Relaxed structures: In

The outermost plane of In on both faces of a (001) film of In was replaced by Al, Zn or Sn. The film has 10 atoms in its cell. They relaxed, at the in-plane lattice that an earlier step gave it.

A (001) film of In, about 13 Å thick, relaxed in PBEsol (GPAW):
10
Lattice="5.0161 0.0019 0 -2.3799 4.4155 0 0 0 23.9556" pbc="T T F"
In 3.317 1.016 6.902
In -1.612 3.957 7.141
In 0.518 2.686 8.925
In 2.87 1.282 9.88
In -1.281 3.76 11.332
In 3.917 0.658 12.623
In -0.234 3.135 14.076
In 2.118 1.731 15.031
In 4.248 0.46 16.815
In -0.68 3.401 17.054

A (001) film of In, about 13 Å thick, with Al for the outermost In, relaxed in PBEsol (GPAW):
10
Lattice="5.0161 0.0019 0 -2.3799 4.4155 0 0 0 23.155" pbc="T T F"
In -1.181 3.7 6.776
Al 3.705 0.784 6.912
In 1.379 2.172 8.264
In 4.041 0.584 9.697
In -0.879 3.52 10.524
In 3.515 0.897 12.631
In -1.405 3.834 13.458
In 1.257 2.245 14.891
Al -1.069 3.633 16.243
In 3.817 0.717 16.379

A (001) film of In, about 13 Å thick, with Al for the outermost In, relaxed in PBE (CP2K):
10
Lattice="5.0161 0.0019 0 -2.3799 4.4155 0 0 0 23.155" pbc="T T F"
In -1.148 3.68 6.283
Al 3.747 0.759 6.661
In 1.331 2.201 7.997
In 3.873 0.684 9.526
In -1.035 3.613 10.528
In 3.671 0.804 12.627
In -1.236 3.733 13.629
In 1.306 2.216 15.158
Al -1.111 3.658 16.494
In 3.784 0.737 16.872

A (001) film of In, about 13 Å thick, with Zn for the outermost In, relaxed in PBEsol (GPAW):
10
Lattice="5.0161 0.0019 0 -2.3799 4.4155 0 0 0 23.155" pbc="T T F"
In -1.276 3.757 7.148
Zn 3.643 0.821 7.405
In 1.249 2.25 8.073
In 4.567 0.27 10.055
In -0.358 3.209 10.583
In 2.995 1.208 12.572
In -1.931 4.148 13.1
In 1.387 2.167 15.082
Zn -1.007 3.596 15.75
In 3.912 0.661 16.007

A (001) film of In, about 13 Å thick, with Sn for the outermost In, relaxed in PBEsol (GPAW):
10
Lattice="5.0161 0.0019 0 -2.3799 4.4155 0 0 0 23.155" pbc="T T F"
Sn 3.221 1.073 6.832
In -1.686 4.002 7.007
In 0.814 2.51 8.617
In 3.27 1.044 9.85
In -1.556 3.924 10.424
In 4.192 0.494 12.731
In -0.633 3.373 13.305
In 1.822 1.908 14.538
In 4.322 0.416 16.148
Sn -0.585 3.344 16.323
